Relaxed structures from a DFT study of interstitial Cr in GaAs (F-43m)

They can include metastable forms and reference structures, such as a clean host or a free molecule. Learned potentials proposed many of the starting structures, and made any amorphous part.

A periodic cell (As27CrGa27, charge +4, atomic moments summing to 2 μB), relaxed in r2SCAN:
55
Lattice="-8.502 0 8.502 0 8.502 8.502 -8.502 8.502 0" pbc="T T T"
Ga -0.011 0.021 0.013
Ga -2.818 2.822 0.019
Ga -5.72 5.726 0.019
Ga -2.814 0.038 2.817
Ga -0.02 2.822 2.818
Ga -8.506 5.728 2.807
Ga -5.712 8.521 2.813
Ga -5.673 2.863 2.855
Ga -2.851 5.687 2.852
As -4.262 4.26 4.265
As -7.088 7.089 4.273
As -9.933 9.933 4.276
Ga -8.519 8.519 5.638
Ga -5.707 0.036 5.707
Ga -8.509 2.822 5.708
Ga -2.853 2.864 5.674
Ga -5.675 5.686 5.677
Ga -0.019 5.725 5.718
Ga -2.813 8.523 5.712
Ga -11.248 5.822 5.778
Ga -5.822 11.247 5.812
As -7.09 4.259 7.092
As -4.267 7.088 7.09
As -12.754 9.932 7.093
As -9.931 12.749 7.096
As -9.865 7.143 7.163
As -7.156 9.851 7.164
Ga -5.707 2.822 8.507
Ga -8.514 5.628 8.516
Ga -2.806 5.725 8.506
Ga -11.392 8.518 8.508
Ga -5.629 8.517 8.522
Ga -8.514 11.385 8.515
As -9.938 4.26 9.94
As -12.757 7.088 9.94
As -7.157 7.143 9.869
As -15.61 9.918 9.92
As -9.867 9.851 9.871
As -4.271 9.934 9.939
As -7.094 12.75 9.936
As -9.921 15.612 9.923
As -12.757 12.748 9.955
Ga -5.776 5.81 11.25
Ga -11.216 11.248 11.209
Ga -8.506 8.517 11.395
As -9.937 7.089 12.759
As -7.092 9.934 12.757
As -12.762 9.962 12.77
As -15.576 12.747 12.772
Cr -12.754 12.704 12.781
As -9.957 12.747 12.763
As -12.761 15.591 12.765
As -9.918 9.917 15.614
As -12.767 12.747 15.572
As -15.607 15.613 15.608

A periodic cell (As27CrGa27, charge +4, atomic moments summing to 3.4 μB), relaxed in r2SCAN:
55
Lattice="-8.502 0 8.502 0 8.502 8.502 -8.502 8.502 0" pbc="T T T"
Ga -0.011 0.018 0.013
Ga -2.821 2.831 0.032
Ga -5.709 5.721 0.035
Ga -2.816 0.012 2.819
Ga -0.021 2.829 2.822
Ga -8.501 5.723 2.816
Ga -5.675 2.861 2.856
Ga -2.855 5.692 2.859
As -4.262 4.252 4.264
As -7.084 7.091 4.264
As -9.94 9.919 4.27
Ga -8.512 8.524 5.639
Ga -5.706 0.01 5.708
Ga -8.506 2.832 5.703
Ga -2.851 2.86 5.673
Ga -5.67 5.692 5.669
Ga -0.025 5.72 5.709
Ga -11.233 5.785 5.808
Ga -5.807 11.276 5.81
As -7.087 4.261 7.082
As -4.261 7.091 7.082
As -12.755 9.917 7.083
As -9.932 12.745 7.089
As -9.865 7.143 7.165
As -7.15 9.864 7.155
Ga -5.702 2.831 8.491
Ga -8.513 5.632 8.517
Ga -2.816 5.718 8.49
Ga -11.391 8.524 8.519
Ga -5.632 8.525 8.513
Ga -8.514 11.386 8.516
As -9.939 4.26 9.949
As -12.763 7.091 9.949
As -7.158 7.144 9.869
As -15.61 9.921 9.914
As -9.875 9.864 9.88
As -4.267 9.919 9.948
As -7.091 12.746 9.942
As -12.76 12.751 9.915
As -9.92 15.593 9.915
Ga -5.791 5.779 11.224
Ga -11.229 11.277 11.214
Ga -14.207 8.545 11.323
Ga -8.515 8.525 11.394
As -9.942 7.09 12.767
As -7.084 9.919 12.764
As -12.763 9.975 12.768
As -15.598 12.751 12.769
Cr -12.757 12.762 12.776
As -9.933 12.752 12.763
As -12.759 15.546 12.769
Ga -11.323 8.546 14.205
As -9.917 9.919 15.617
As -12.768 12.748 15.615
As -15.609 15.593 15.615

A periodic cell (As27CrGa27, charge +2, atomic moments summing to 3.4 μB), relaxed in r2SCAN:
55
Lattice="-8.502 0 8.502 0 8.502 8.502 -8.502 8.502 0" pbc="T T T"
Ga -2.816 0.059 2.795
Ga -2.84 5.639 2.819
Ga -5.705 8.434 2.8
As -4.263 4.244 4.237
As -7.113 7.038 4.242
As -9.912 9.942 4.25
Ga -8.517 8.485 5.612
Ga -5.708 0.058 5.681
Ga -2.842 2.848 5.653
Ga -5.688 5.638 5.654
Ga -11.295 5.819 5.727
Ga -2.816 8.431 5.681
Ga -5.748 11.167 5.746
As -7.103 4.229 7.07
As -4.268 7.037 7.079
As -9.881 7.12 7.126
As -7.141 9.838 7.123
As -12.75 9.941 7.08
As -9.918 12.741 7.075
Ga -5.701 2.811 8.502
Ga -8.513 5.611 8.489
Ga -11.396 8.486 8.486
Ga -5.629 8.485 8.49
Ga -0.011 8.499 8.49
Ga -8.513 11.343 8.49
Ga -11.317 14.178 8.498
Ga -5.709 14.181 8.48
As -9.92 4.23 9.911
As -12.757 7.041 9.901
As -7.143 7.121 9.855
As -9.883 9.837 9.859
As -15.588 9.883 9.91
As -4.276 9.94 9.9
As -12.751 12.732 9.935
As -7.108 12.744 9.904
As -9.935 15.606 9.903
Ga -11.278 11.168 11.233
Ga -5.733 5.816 11.253
Ga -16.983 11.313 11.305
Ga -5.685 11.35 11.323
Ga -8.541 14.181 11.292
Ga -8.51 8.484 11.367
As -9.912 7.035 12.738
As -12.761 9.818 12.744
As -7.113 9.941 12.729
Cr -12.763 12.716 12.744
As -9.989 12.73 12.726
As -12.764 15.677 12.739
As -15.539 12.726 12.758
Ga -8.546 11.314 14.175
Ga -16.987 14.178 14.188
As -12.775 12.73 15.549
As -9.937 9.885 15.575
As -15.593 15.606 15.577
Ga -11.325 11.313 16.981

A periodic cell (As27CrGa27, atomic moments summing to 3.4 μB), relaxed in r2SCAN:
55
Lattice="-8.502 0 8.502 0 8.502 8.502 -8.502 8.502 0" pbc="T T T"
Ga -5.665 2.832 2.837
Ga -8.497 5.679 2.824
Ga -2.832 5.666 2.841
Ga -11.317 8.511 2.827
Ga -8.519 11.32 2.841
As -4.247 4.246 4.258
As -7.076 7.083 4.257
As -9.925 9.913 4.257
Ga -8.506 8.493 5.649
Ga -5.673 0.009 5.684
Ga -5.661 5.668 5.676
Ga -11.275 5.773 5.724
Ga -11.334 11.328 5.674
Ga -5.828 11.285 5.734
Ga -8.525 14.163 5.704
As -7.078 4.242 7.082
As -9.871 7.101 7.136
As -4.232 7.081 7.082
As -12.751 9.915 7.084
As -7.117 9.858 7.137
As -9.919 12.735 7.089
Ga -8.483 5.628 8.526
Ga -16.995 8.511 8.509
Ga -11.358 8.493 8.501
Ga -5.627 8.475 8.519
Ga -14.162 11.325 8.496
Ga -8.501 11.342 8.505
Ga -11.302 14.161 8.488
Ga -5.68 14.18 8.501
As -9.93 4.24 9.925
As -12.752 7.081 9.927
As -7.084 7.085 9.922
As -15.585 9.933 9.924
As -9.869 9.858 9.891
As -4.245 9.925 9.92
As -7.082 12.745 9.921
As -12.737 12.774 9.851
As -9.913 15.594 9.912
Ga -11.263 11.281 11.197
Ga -5.695 5.695 11.319
Ga -14.169 8.513 11.337
Ga -8.487 8.474 11.378
Cr -12.783 12.708 12.75
As -9.924 12.759 12.742
As -9.928 7.081 12.771
As -7.084 9.925 12.759
As -12.753 9.952 12.752
As -15.679 12.778 12.76
As -12.741 15.642 12.76
Ga -11.337 8.517 14.171
Ga -8.507 11.336 14.171
As -9.914 9.92 15.592
As -12.766 12.759 15.575
As -15.596 15.594 15.587
Ga -11.34 11.335 16.994

A periodic cell (As27CrGa27, charge -2, atomic moments summing to 2.1 μB), relaxed in r2SCAN:
55
Lattice="-8.502 0 8.502 0 8.502 8.502 -8.502 8.502 0" pbc="T T T"
Ga -2.844 5.636 2.832
As -9.87 9.909 4.149
As -4.256 4.186 4.243
As -7.085 7.069 4.23
Ga -8.484 2.849 5.645
Ga -8.568 8.449 5.644
Ga -11.387 11.168 5.612
Ga -5.665 5.639 5.651
Ga -5.764 11.297 5.719
Ga -8.643 14.029 5.728
Ga -14.22 8.454 5.79
As -9.967 6.992 7.027
As -7.081 4.263 7.103
As -4.243 7.07 7.065
As -7.128 9.812 7.091
As -12.806 9.895 7.143
As -10.007 12.576 7.083
Ga -8.464 0.051 8.44
Ga -11.354 2.937 8.435
Ga -11.306 14.111 8.427
Ga -8.461 5.749 8.514
Ga -11.36 8.418 8.464
Ga -5.67 8.464 8.524
Ga -8.545 11.213 8.524
Ga -14.132 11.383 8.538
Ga -5.769 14.043 8.651
As -4.2 9.948 9.819
As -9.791 15.508 9.758
As -9.89 4.282 9.895
As -12.795 7.041 9.93
As -15.577 9.962 9.92
As -12.685 12.789 9.908
As -6.96 7.013 10.007
As -9.94 9.785 9.95
As -7.132 12.589 10
Ga -2.652 8.511 11.047
Ga -14.168 8.514 11.333
Ga -11.311 11.316 11.309
Ga -8.472 14.123 11.309
Ga -8.461 2.905 11.357
Ga -8.445 8.42 11.363
Ga -5.644 11.197 11.374
Ga -13.768 14.298 11.477
As -9.877 12.742 12.701
As -9.932 7.041 12.773
As -7.09 9.851 12.825
As -12.777 9.954 12.763
As -15.607 12.797 12.828
As -12.422 16.209 12.827
Ga -11.399 14.184 13.896
Cr -13.875 14.457 13.895
Ga -11.345 8.509 14.145
As -9.934 9.962 15.558
As -12.909 12.792 15.616
As -15.718 15.42 15.682

A periodic cell (As27CrGa27, charge -1, atomic moments summing to 2.8 μB), relaxed in r2SCAN:
55
Lattice="-8.502 0 8.502 0 8.502 8.502 -8.502 8.502 0" pbc="T T T"
Ga -2.818 0.024 2.831
Ga -2.84 5.673 2.838
Ga -8.503 11.346 2.862
As -7.07 7.091 4.238
As -4.252 4.24 4.253
As -9.915 9.921 4.258
Ga -8.53 8.452 5.644
Ga -5.673 0.023 5.683
Ga -5.663 5.673 5.669
Ga -11.33 11.332 5.678
Ga -8.518 14.176 5.709
Ga -5.826 11.292 5.827
As -7.07 4.239 7.079
As -9.932 7.039 7.077
As -4.229 7.088 7.076
As -7.14 9.817 7.144
As -12.75 9.922 7.092
As -9.911 12.737 7.097
Ga -8.505 0.049 8.499
Ga -8.505 5.628 8.504
Ga -5.637 8.449 8.531
Ga -11.364 8.454 8.479
Ga -14.14 11.348 8.512
Ga -8.505 11.311 8.505
Ga -2.864 11.35 8.497
Ga -11.291 14.178 8.494
Ga -5.715 14.18 8.521
As -9.934 4.238 9.931
As -7.075 7.037 9.931
As -12.772 7.089 9.933
As -9.865 9.82 9.872
As -4.25 9.916 9.917
As -15.586 9.957 9.924
As -7.092 12.733 9.911
As -12.698 12.775 9.877
As -9.904 15.62 9.912
Ga -11.172 11.297 11.197
Ga -14.16 8.548 11.349
Ga -5.673 11.327 11.33
Ga -8.477 14.182 11.293
Ga -8.474 8.45 11.368
Ga -14.154 14.181 11.356
As -9.848 12.785 12.696
As -12.762 15.68 12.745
As -9.934 7.089 12.772
As -7.086 9.916 12.754
As -12.763 10.015 12.75
Cr -12.751 12.61 12.765
As -15.642 12.774 12.802
Ga -8.499 11.349 14.145
Ga -11.352 14.19 14.148
Ga -11.354 8.552 14.153
As -9.925 9.962 15.579
As -12.82 12.78 15.643
As -15.599 15.618 15.597

A periodic cell (As27CrGa27, charge +1, atomic moments summing to 4 μB), relaxed in r2SCAN:
55
Lattice="-8.502 0 8.502 0 8.502 8.502 -8.502 8.502 0" pbc="T T T"
Ga -0.013 2.805 2.809
Ga -2.845 5.652 2.823
Ga -5.691 8.477 2.81
As -4.262 4.24 4.239
As -7.094 7.064 4.238
As -9.932 9.911 4.241
Ga -8.509 8.49 5.621
Ga -2.846 2.826 5.653
Ga -5.68 5.652 5.654
Ga -0.011 5.664 5.669
Ga -11.263 5.75 5.744
Ga -2.832 8.477 5.669
Ga -5.753 11.242 5.735
As -7.093 4.233 7.068
As -9.88 7.117 7.123
As -4.261 7.063 7.07
As -12.761 9.911 7.068
As -7.129 9.867 7.109
As -9.929 12.737 7.07
Ga -5.691 2.806 8.482
Ga -8.514 5.612 8.489
Ga -2.83 5.665 8.484
Ga -11.383 8.489 8.493
Ga -5.643 8.49 8.486
Ga -0.012 8.489 8.489
Ga -2.835 11.309 8.496
Ga -8.512 11.351 8.491
Ga -5.693 14.168 8.495
As -9.932 4.233 9.913
As -12.764 7.064 9.912
As -7.146 7.119 9.856
As -15.598 9.898 9.904
As -9.895 9.867 9.872
As -4.264 9.911 9.913
As -12.769 12.744 9.888
As -7.095 12.74 9.911
As -9.927 15.579 9.904
Ga -5.767 5.749 11.233
Ga -11.272 11.241 11.244
Ga -2.831 8.499 11.311
Ga -5.679 11.329 11.325
Ga -8.513 14.167 11.311
Ga -8.517 8.49 11.359
As -9.931 7.064 12.742
As -12.763 9.882 12.742
As -7.092 9.911 12.74
As -15.611 12.741 12.736
As -9.918 12.744 12.746
Cr -12.765 12.76 12.738
As -12.764 15.596 12.74
Ga -5.692 8.498 14.17
Ga -8.512 11.309 14.168
As -9.928 9.901 15.579
As -12.759 12.744 15.594
As -15.6 15.579 15.579

A periodic cell (As27CrGa27, charge +3, atomic moments summing to 2.7 μB), relaxed in r2SCAN:
55
Lattice="-8.502 0 8.502 0 8.502 8.502 -8.502 8.502 0" pbc="T T T"
Ga -0.012 0.009 0.011
Ga -2.82 2.824 0.031
Ga -5.71 5.716 0.029
Ga -2.816 0.016 2.818
Ga -0.025 2.821 2.818
Ga -8.504 5.719 2.815
Ga -5.674 2.861 2.856
Ga -2.854 5.682 2.856
As -4.261 4.265 4.264
As -7.087 7.094 4.268
As -9.939 9.93 4.273
Ga -8.513 8.52 5.639
Ga -5.707 0.014 5.71
Ga -8.504 2.823 5.706
Ga -2.852 2.859 5.672
Ga -5.671 5.681 5.671
Ga -0.023 5.714 5.71
Ga -11.239 5.791 5.8
Ga -5.806 11.268 5.803
As -7.086 4.267 7.085
As -4.263 7.091 7.087
As -12.752 9.93 7.085
As -9.932 12.752 7.092
As -9.867 7.147 7.165
As -7.149 9.869 7.156
Ga -5.704 2.822 8.495
Ga -8.512 5.623 8.517
Ga -2.814 5.712 8.497
Ga -11.392 8.518 8.518
Ga -5.63 8.518 8.514
Ga -8.513 11.384 8.516
As -9.939 4.268 9.946
As -12.762 7.093 9.945
As -7.155 7.147 9.871
As -15.612 9.924 9.914
As -9.873 9.869 9.879
As -4.271 9.932 9.947
As -12.762 12.755 9.922
As -7.092 12.754 9.94
As -9.922 15.603 9.918
Ga -5.787 5.781 11.233
Ga -11.229 11.27 11.216
Ga -14.212 8.53 11.318
Ga -8.512 8.518 11.395
As -9.938 7.093 12.763
As -7.084 9.931 12.759
As -12.761 9.97 12.768
Cr -12.754 12.744 12.778
As -15.598 12.754 12.766
As -9.935 12.755 12.767
As -12.76 15.567 12.768
Ga -11.319 8.529 14.211
As -9.917 9.923 15.616
As -12.765 12.752 15.607
As -15.608 15.602 15.611

A periodic cell (As27CrGa27, charge +3, atomic moments summing to 4 μB), relaxed in r2SCAN:
55
Lattice="-8.502 0 8.502 0 8.502 8.502 -8.502 8.502 0" pbc="T T T"
Ga -5.708 5.704 0.012
Ga -2.816 0.085 2.822
Ga -5.688 2.877 2.848
Ga -2.837 5.674 2.849
Ga -5.703 8.469 2.828
As -4.262 4.256 4.264
As -7.116 7.059 4.266
As -9.909 9.959 4.271
Ga -8.516 8.518 5.641
Ga -5.706 0.083 5.701
Ga -2.838 2.877 5.68
Ga -5.688 5.674 5.678
Ga -2.818 8.467 5.701
Ga -11.297 5.845 5.762
Ga -5.744 11.198 5.78
As -7.108 4.247 7.09
As -4.269 7.06 7.101
As -7.14 9.858 7.149
As -12.754 9.956 7.102
As -9.914 12.759 7.098
As -9.882 7.141 7.152
Ga -8.512 0.029 8.515
Ga -11.321 2.846 8.509
Ga -5.702 2.846 8.52
Ga -8.514 5.647 8.515
Ga -2.814 5.705 8.514
Ga -11.396 8.518 8.513
Ga -5.628 8.518 8.517
Ga -8.515 11.367 8.516
As -9.916 4.247 9.942
As -12.756 7.06 9.93
As -7.146 7.144 9.879
As -15.586 9.904 9.932
As -9.887 9.859 9.886
As -4.271 9.957 9.927
As -12.752 12.756 9.946
As -7.111 12.76 9.932
As -9.937 15.624 9.926
Ga -11.288 11.202 11.249
Ga -5.733 5.838 11.266
Ga -16.973 11.348 11.334
Ga -8.545 14.209 11.317
Ga -8.511 8.519 11.392
As -9.997 12.75 12.748
As -9.909 7.056 12.765
As -12.763 9.845 12.769
As -7.116 9.96 12.761
As -15.532 12.748 12.788
Cr -12.762 12.757 12.774
As -12.764 15.686 12.761
Ga -8.555 11.35 14.198
Ga -16.983 14.208 14.215
As -9.939 9.902 15.601
As -12.773 12.751 15.585
As -15.588 15.624 15.606

A periodic cell (As27CrGa27, charge +2, atomic moments summing to 3.3 μB), relaxed in r2SCAN:
55
Lattice="-8.502 0 8.502 0 8.502 8.502 -8.502 8.502 0" pbc="T T T"
Ga -2.798 2.803 0.019
Ga -8.472 8.477 0.011
Ga -5.566 2.802 2.838
Ga -2.795 5.612 2.842
Ga -8.479 5.741 2.838
Ga -11.304 8.478 2.838
Ga -5.65 8.478 2.834
Ga -8.476 11.29 2.836
As -4.214 4.221 4.275
As -7.041 7.055 4.274
As -9.891 9.877 4.25
Ga -5.635 5.632 5.684
Ga -11.383 5.737 5.74
Ga -14.11 8.435 5.706
Ga -8.482 8.479 5.662
Ga -2.809 8.457 5.68
Ga -11.301 11.289 5.661
Ga -5.65 11.303 5.657
Ga -8.473 14.109 5.659
Ga -8.482 2.803 5.756
As -7.044 4.222 7.106
As -9.864 7.049 7.103
As -4.227 7.051 7.093
As -12.731 9.896 7.085
As -7.044 9.864 7.077
As -9.907 12.718 7.079
Ga -14.071 5.735 8.433
Ga -8.457 11.314 8.425
Ga -8.477 5.614 8.523
Ga -11.359 8.432 8.456
Ga -5.64 8.46 8.509
Ga -14.153 11.29 8.515
Ga -11.318 14.132 8.495
As -9.887 4.204 9.932
As -7.042 7.025 9.913
As -9.911 9.818 9.911
As -15.562 9.878 9.925
As -4.215 9.869 9.912
As -12.736 12.719 9.906
As -6.994 12.752 9.877
As -9.911 15.558 9.903
As -12.71 7.05 9.954
Ga -8.47 8.372 11.348
Cr -8.514 11.388 11.295
Ga -14.154 14.111 11.338
Ga -11.391 11.316 11.358
As -12.743 15.554 12.725
As -9.905 7.026 12.776
As -7.049 9.847 12.774
As -12.734 9.861 12.771
As -15.564 12.702 12.75
As -9.939 12.748 12.823
As -9.907 9.867 15.607
As -12.725 12.692 15.59
As -15.589 15.552 15.575

A periodic cell (As27CrGa27, charge +1, atomic moments summing to 3.9 μB), relaxed in r2SCAN:
55
Lattice="-8.502 0 8.502 0 8.502 8.502 -8.502 8.502 0" pbc="T T T"
Ga -2.818 0.051 2.79
Ga -8.447 5.657 2.788
As -4.233 4.238 4.208
As -7.064 7.082 4.212
As -9.889 9.916 4.217
Ga -2.813 2.831 5.619
Ga -5.642 5.661 5.614
Ga -8.481 8.493 5.625
Ga -5.706 0.04 5.68
Ga -8.436 2.765 5.679
Ga -11.327 5.659 5.67
As -7.072 4.266 7.038
As -9.895 7.085 7.044
As -4.24 7.082 7.037
As -12.707 9.901 7.043
As -7.069 9.91 7.039
As -9.892 12.734 7.042
Ga -8.427 0.046 8.402
Ga -5.712 2.761 8.39
Ga -2.813 5.655 8.417
Ga -5.658 8.493 8.45
Ga -8.5 5.659 8.467
Ga -11.314 8.477 8.475
Ga -8.482 11.318 8.458
As -12.79 12.692 9.821
As -9.859 15.634 9.832
As -9.906 4.239 9.876
As -12.73 7.066 9.883
As -7.077 7.085 9.864
As -15.564 9.905 9.901
As -9.896 9.907 9.872
As -4.251 9.915 9.864
As -7.069 12.734 9.871
Ga -8.491 2.832 11.291
Ga -11.319 5.647 11.296
Ga -5.698 5.657 11.289
Ga -14.139 8.477 11.296
Ga -8.499 8.48 11.291
Ga -11.323 11.289 11.292
Ga -5.647 11.333 11.292
Cr -11.32 14.158 11.28
As -9.906 7.069 12.707
As -12.742 9.906 12.716
As -7.071 9.904 12.687
As -15.572 12.737 12.714
As -12.787 15.627 12.75
As -9.855 12.695 12.761
Ga -8.495 5.655 14.116
Ga -11.324 8.479 14.115
Ga -14.159 11.322 14.124
As -9.93 9.905 15.544
As -12.748 12.734 15.546
As -15.567 15.546 15.548
Ga -11.328 11.333 16.968
Ga -14.143 14.152 16.975

A periodic cell (As27CrGa27, charge +1, atomic moments summing to 3.9 μB), relaxed in r2SCAN:
55
Lattice="-8.502 0 8.502 0 8.502 8.502 -8.502 8.502 0" pbc="T T T"
Ga -5.654 5.669 0.029
Ga -8.486 8.487 0.036
Ga -5.657 8.491 2.849
Ga -5.65 2.843 2.853
Ga -8.481 5.667 2.853
Ga -2.877 5.664 2.858
Ga -11.301 8.498 2.858
Ga -8.483 11.278 2.864
As -4.242 4.241 4.287
As -7.065 7.081 4.269
As -9.903 9.914 4.291
Ga -8.473 2.845 5.68
Ga -11.305 5.67 5.678
Ga -5.655 5.673 5.684
Ga -14.151 8.496 5.687
Ga -8.48 8.49 5.683
Ga -2.845 8.556 5.727
Ga -11.331 11.324 5.695
Ga -5.582 11.296 5.728
Ga -8.478 14.162 5.749
As -7.053 4.245 7.104
As -9.907 7.09 7.101
As -4.214 7.071 7.097
As -12.745 9.91 7.109
As -7.078 9.933 7.089
As -9.902 12.731 7.104
Ga -5.573 8.58 8.444
Ga -8.475 5.673 8.469
Ga -11.317 8.507 8.519
Ga -14.152 11.332 8.524
Ga -8.48 11.342 8.532
Ga -2.847 11.296 8.473
Ga -11.305 14.159 8.523
As -9.943 4.205 9.911
As -12.736 7.093 9.929
As -6.996 7.172 9.857
As -15.563 9.909 9.934
As -9.907 9.925 9.936
As -12.727 12.746 9.928
As -7.064 12.753 9.942
As -9.904 15.575 9.944
As -4.217 9.924 9.956
Cr -8.404 5.713 11.316
Ga -14.088 14.183 11.342
Ga -8.474 8.562 11.353
Ga -11.307 11.35 11.355
As -12.726 9.914 12.749
As -9.942 7.113 12.819
As -7.05 9.925 12.781
As -15.514 12.708 12.824
As -9.891 12.755 12.771
As -12.719 15.597 12.777
As -9.87 9.919 15.609
As -12.724 12.773 15.611
As -15.561 15.595 15.62

A periodic cell (As27CrGa27, atomic moments summing to 3.3 μB), relaxed in r2SCAN:
55
Lattice="-8.502 0 8.502 0 8.502 8.502 -8.502 8.502 0" pbc="T T T"
Ga -0.074 2.763 2.833
Ga -2.928 5.593 2.836
As -7.076 7.088 4.23
As -4.277 4.208 4.273
As -9.946 9.881 4.275
Ga -5.674 5.654 5.634
Ga -8.475 2.868 5.673
Ga -11.287 5.685 5.686
Ga -14.149 8.512 5.689
Ga -8.502 8.479 5.653
Ga -11.342 11.317 5.685
Ga -8.506 14.166 5.692
As -4.212 7.065 7.012
As -7.09 9.938 7.03
As -7.058 4.281 7.067
As -9.864 7.077 7.111
As -12.739 9.914 7.125
As -9.925 12.744 7.09
Ga -5.593 8.553 8.357
Ga -2.88 11.266 8.421
Ga -5.674 2.859 8.501
Ga -8.405 5.681 8.506
Ga -2.833 5.677 8.494
Ga -11.3 8.484 8.507
Ga -8.488 11.337 8.49
As -10.103 4.118 9.943
As -12.749 7.081 9.907
As -15.601 9.933 9.906
As -9.905 9.932 9.915
As -4.252 9.898 9.883
As -7.072 12.745 9.908
As -12.755 12.778 9.918
As -9.915 15.587 9.907
As -6.894 7.31 9.951
Cr -8.407 5.578 10.961
Ga -14.181 8.503 11.3
Ga -2.846 8.493 11.319
Ga -8.439 8.586 11.338
Ga -5.661 11.312 11.311
Ga -11.319 11.365 11.318
Ga -8.491 14.171 11.318
Ga -14.12 14.218 11.351
As -9.904 7.061 12.696
As -12.742 9.919 12.701
As -9.9 12.765 12.749
As -7.057 9.947 12.791
As -15.601 12.73 12.752
As -12.72 15.597 12.795
Ga -11.318 8.515 14.115
Ga -14.135 11.323 14.146
As -9.895 9.909 15.544
As -12.745 12.759 15.555
As -15.577 15.587 15.587
Ga -8.5 8.502 16.993
Ga -14.16 14.16 16.991

A periodic cell (As27CrGa27, atomic moments summing to 3.3 μB), relaxed in r2SCAN:
55
Lattice="-8.502 0 8.502 0 8.502 8.502 -8.502 8.502 0" pbc="T T T"
Ga -2.879 0.069 2.846
Ga -5.709 2.889 2.842
As -7.152 7.129 4.242
As -4.284 4.302 4.257
As -9.959 9.98 4.267
Cr -5.789 8.767 5.63
Ga -5.698 0.053 5.68
Ga -8.534 2.887 5.672
Ga -2.879 2.886 5.682
Ga -11.366 5.73 5.686
Ga -5.714 5.696 5.671
Ga -8.612 8.57 5.742
Ga -5.598 11.334 5.735
As -7.125 4.3 7.103
As -9.958 7.117 7.123
As -4.284 7.165 7.092
As -12.782 9.965 7.102
As -9.975 12.834 7.081
As -7.268 10.044 7.218
Ga -8.524 0.061 8.503
Ga -11.353 2.898 8.522
Ga -5.7 2.881 8.506
Ga -14.192 5.704 8.504
Ga -8.53 5.713 8.533
Ga -2.864 5.73 8.52
Ga -11.376 8.547 8.523
Ga -5.758 8.585 8.55
Ga -8.642 11.454 8.586
As -12.767 7.096 9.927
As -15.611 9.972 9.932
As -9.964 9.957 9.943
As -4.287 9.986 9.925
As -12.806 12.834 9.91
As -7.121 12.818 9.931
As -9.963 15.67 9.919
As -9.918 4.28 9.956
As -7.122 7.125 9.955
Ga -14.151 8.547 11.283
Ga -11.317 11.466 11.266
Ga -8.572 14.214 11.311
Ga -11.344 5.702 11.354
Ga -5.702 5.715 11.373
Ga -8.536 8.551 11.354
Ga -16.992 11.388 11.391
As -12.64 9.99 12.616
As -9.909 7.095 12.767
As -7.116 9.971 12.764
As -15.546 12.763 12.816
As -9.949 12.822 12.77
As -12.779 15.647 12.768
Ga -11.306 8.555 14.136
Ga -16.987 14.192 14.186
As -9.946 9.979 15.598
As -12.754 12.815 15.606
As -15.605 15.638 15.605

A periodic cell (As27CrGa27, charge +2, atomic moments summing to 3.3 μB), relaxed in r2SCAN:
55
Lattice="-8.502 0 8.502 0 8.502 8.502 -8.502 8.502 0" pbc="T T T"
Ga -2.822 0.091 2.788
Ga -8.425 5.665 2.782
As -4.232 4.234 4.205
As -7.063 7.075 4.222
As -9.885 9.912 4.223
Ga -2.821 2.833 5.615
Ga -5.644 5.646 5.612
Ga -8.476 8.492 5.631
Ga -5.728 0.09 5.701
Ga -8.451 2.788 5.663
Ga -11.331 5.671 5.69
As -7.069 4.253 7.038
As -9.885 7.078 7.047
As -4.255 7.079 7.033
As -7.071 9.92 7.038
As -9.897 12.727 7.036
As -12.7 9.907 7.059
Ga -8.413 0.09 8.386
Ga -5.691 2.791 8.417
Ga -2.81 5.674 8.389
Ga -5.665 8.496 8.446
Ga -8.494 5.647 8.465
Ga -11.316 8.464 8.473
Ga -8.488 11.322 8.459
As -9.854 15.609 9.83
As -9.902 4.235 9.876
As -12.727 7.056 9.881
As -7.076 7.079 9.857
As -15.551 9.906 9.913
As -9.887 9.884 9.863
As -4.254 9.915 9.856
As -12.744 12.688 9.871
As -7.064 12.727 9.869
Ga -8.494 2.833 11.288
Ga -11.318 5.642 11.292
Ga -5.721 5.672 11.302
Ga -14.138 8.461 11.293
Ga -8.5 8.464 11.292
Ga -11.32 11.23 11.294
Ga -5.645 11.337 11.295
Cr -11.329 14.233 11.286
As -9.908 7.057 12.705
As -12.751 9.881 12.724
As -7.085 9.908 12.675
As -15.577 12.726 12.716
As -9.899 12.692 12.718
As -12.787 15.612 12.759
Ga -8.5 5.651 14.113
Ga -11.322 8.463 14.112
Ga -14.152 11.321 14.123
As -9.938 9.906 15.529
As -12.744 12.727 15.547
As -15.571 15.536 15.546
Ga -11.318 11.338 16.967
Ga -14.139 14.153 16.976

A periodic cell (As27CrGa27, charge -1, atomic moments summing to 2.7 μB), relaxed in r2SCAN:
55
Lattice="-8.502 0 8.502 0 8.502 8.502 -8.502 8.502 0" pbc="T T T"
Ga -2.84 0.078 2.771
Ga -5.646 8.466 2.821
As -7.155 7.034 4.098
As -4.257 4.253 4.194
As -9.907 9.903 4.211
Ga -5.616 0.045 5.597
Ga -2.803 2.851 5.595
Ga -5.69 5.711 5.58
Ga -8.493 8.444 5.589
Ga -2.803 8.411 5.73
Ga -5.667 11.257 5.672
As -7.076 4.265 7.02
As -12.703 9.946 7.039
As -9.871 12.732 7.008
As -4.216 6.954 7.105
As -9.917 7.07 7.055
As -7.085 9.826 7.062
Ga -5.627 2.883 8.432
Ga -16.759 8.584 8.425
Ga -8.481 11.313 8.443
Ga -8.494 5.648 8.466
Ga -5.632 8.421 8.469
Ga -11.304 8.514 8.473
Ga -2.787 11.253 8.489
Ga -11.205 14.023 8.548
As -10.084 16.028 9.522
As -7.085 12.795 9.806
As -9.9 4.221 9.889
As -12.716 7.08 9.878
As -7.092 7.062 9.906
As -9.919 9.943 9.906
As -4.31 9.932 9.885
As -15.468 9.979 9.908
As -12.848 12.678 10.054
Ga -8.64 14.263 10.986
Cr -11.089 14.22 11.056
Ga -11.312 5.654 11.303
Ga -8.505 8.504 11.299
Ga -16.98 11.315 11.303
Ga -5.708 11.389 11.256
Ga -5.771 5.616 11.377
Ga -11.37 11.24 11.416
As -9.893 7.067 12.732
As -7.071 9.938 12.688
As -12.731 15.536 12.731
As -12.745 9.802 12.816
As -15.605 12.693 12.793
As -9.972 12.722 12.779
Ga -8.495 11.326 14.125
Ga -16.976 14.166 14.15
Ga -11.352 14.084 14.229
As -9.845 9.889 15.55
As -15.478 15.571 15.502
As -12.744 12.662 15.598
Ga -14.104 14.143 16.952
